Relaxed structures: Ag2Se

In Ag2Se, every Ag atom was replaced by Li, Na or Au. Each began in the structure of Ag2Se, and the atoms and the lattice relaxed within its symmetry.

Ag2Se (Pn-3m), unstable to distortion according to a learned potential, relaxed in PBEsol (VASP):
{"group": "Pn-3m", "origin": 2, "cell": {"a": 5.59}, "sites": [["Ag", "4c", 0, 0, 0.5], ["Se", "2a", 0.25, 0.25, 0.25]]}

Ag2Se (Pn-3m), unstable to distortion according to a learned potential, relaxed in TM (VASP):
{"group": "Pn-3m", "origin": 2, "cell": {"a": 5.604}, "sites": [["Ag", "4c", 0, 0, 0.5], ["Se", "2a", 0.25, 0.25, 0.25]]}

Ag2Se (Pn-3m), unstable to distortion according to a learned potential, relaxed in AM05 (SIESTA):
{"group": "Pn-3m", "origin": 2, "cell": {"a": 5.704}, "sites": [["Ag", "4c", 0, 0, 0.5], ["Se", "2a", 0.25, 0.25, 0.25]]}

Li2Se (Pn-3m), unstable to distortion according to a learned potential, relaxed in PBEsol (VASP) (doubtful):
{"group": "Pn-3m", "origin": 2, "cell": {"a": 5.475}, "sites": [["Li", "4c", 0, 0, 0.5], ["Se", "2a", 0.25, 0.25, 0.25]]}

Li2Se (Pn-3m), unstable to distortion according to a learned potential, relaxed in r2SCAN (GPAW):
{"group": "Pn-3m", "origin": 2, "cell": {"a": 5.513}, "sites": [["Li", "4c", 0, 0, 0.5], ["Se", "2a", 0.25, 0.25, 0.25]]}

Li2Se (Pn-3m), unstable to distortion according to a learned potential, relaxed in HSE06 (VASP):
{"group": "Pn-3m", "origin": 2, "cell": {"a": 5.487}, "sites": [["Li", "4c", 0, 0, 0.5], ["Se", "2a", 0.25, 0.25, 0.25]]}

Li2Se (Pn-3m), unstable to distortion according to a learned potential, relaxed in AM05 (SIESTA):
{"group": "Pn-3m", "origin": 2, "cell": {"a": 5.574}, "sites": [["Li", "4c", 0, 0, 0.5], ["Se", "2a", 0.25, 0.25, 0.25]]}

Na2Se (Pn-3m), unstable to distortion according to a learned potential, relaxed in PBEsol (VASP):
{"group": "Pn-3m", "origin": 2, "cell": {"a": 6.231}, "sites": [["Na", "4c", 0, 0, 0.5], ["Se", "2a", 0.25, 0.25, 0.25]]}

Na2Se (Pn-3m), unstable to distortion according to a learned potential, relaxed in r2SCAN (GPAW):
{"group": "Pn-3m", "origin": 2, "cell": {"a": 6.252}, "sites": [["Na", "4c", 0, 0, 0.5], ["Se", "2a", 0.25, 0.25, 0.25]]}

Na2Se (Pn-3m), unstable to distortion according to a learned potential, relaxed in TM (VASP):
{"group": "Pn-3m", "origin": 2, "cell": {"a": 6.222}, "sites": [["Na", "4c", 0, 0, 0.5], ["Se", "2a", 0.25, 0.25, 0.25]]}

Na2Se (Pn-3m), unstable to distortion according to a learned potential, relaxed in HSE06 (VASP):
{"group": "Pn-3m", "origin": 2, "cell": {"a": 6.255}, "sites": [["Na", "4c", 0, 0, 0.5], ["Se", "2a", 0.25, 0.25, 0.25]]}

Na2Se (Pn-3m), unstable to distortion according to a learned potential, relaxed in AM05 (SIESTA):
{"group": "Pn-3m", "origin": 2, "cell": {"a": 6.276}, "sites": [["Na", "4c", 0, 0, 0.5], ["Se", "2a", 0.25, 0.25, 0.25]]}

Au2Se (Pn-3m), relaxed in PBEsol (VASP) (doubtful):
{"group": "Pn-3m", "origin": 2, "cell": {"a": 5.501}, "sites": [["Au", "4c", 0, 0, 0.5], ["Se", "2a", 0.25, 0.25, 0.25]]}

Au2Se (Pn-3m), relaxed in r2SCAN (GPAW):
{"group": "Pn-3m", "origin": 2, "cell": {"a": 5.555}, "sites": [["Au", "4c", 0, 0, 0.5], ["Se", "2a", 0.25, 0.25, 0.25]]}

Au2Se (Pn-3m), relaxed in TM (VASP):
{"group": "Pn-3m", "origin": 2, "cell": {"a": 5.504}, "sites": [["Au", "4c", 0, 0, 0.5], ["Se", "2a", 0.25, 0.25, 0.25]]}

Au2Se (Pn-3m), relaxed in HSE06 (VASP):
{"group": "Pn-3m", "origin": 2, "cell": {"a": 5.564}, "sites": [["Au", "4c", 0, 0, 0.5], ["Se", "2a", 0.25, 0.25, 0.25]]}

Au2Se (Pn-3m), relaxed in AM05 (SIESTA):
{"group": "Pn-3m", "origin": 2, "cell": {"a": 5.603}, "sites": [["Au", "4c", 0, 0, 0.5], ["Se", "2a", 0.25, 0.25, 0.25]]}

Na2Se (Pn-3m), held on the lattice of Ag2Se, relaxed in PBEsol (VASP):
{"group": "Pn-3m", "origin": 2, "cell": {"a": 5.59}, "sites": [["Na", "4c", 0, 0, 0.5], ["Se", "2a", 0.25, 0.25, 0.25]]}

Na2Se (Pn-3m), held on the lattice of Ag2Se, relaxed in r2SCAN (GPAW):
{"group": "Pn-3m", "origin": 2, "cell": {"a": 5.652}, "sites": [["Na", "4c", 0, 0, 0.5], ["Se", "2a", 0.25, 0.25, 0.25]]}

Na2Se (Pn-3m), held on the lattice of Ag2Se, relaxed in TM (VASP):
{"group": "Pn-3m", "origin": 2, "cell": {"a": 5.604}, "sites": [["Na", "4c", 0, 0, 0.5], ["Se", "2a", 0.25, 0.25, 0.25]]}

Na2Se (Pn-3m), held on the lattice of Ag2Se, relaxed in HSE06 (VASP):
{"group": "Pn-3m", "origin": 2, "cell": {"a": 5.698}, "sites": [["Na", "4c", 0, 0, 0.5], ["Se", "2a", 0.25, 0.25, 0.25]]}

Na2Se (Pn-3m), held on the lattice of Ag2Se, relaxed in AM05 (SIESTA):
{"group": "Pn-3m", "origin": 2, "cell": {"a": 5.704}, "sites": [["Na", "4c", 0, 0, 0.5], ["Se", "2a", 0.25, 0.25, 0.25]]}
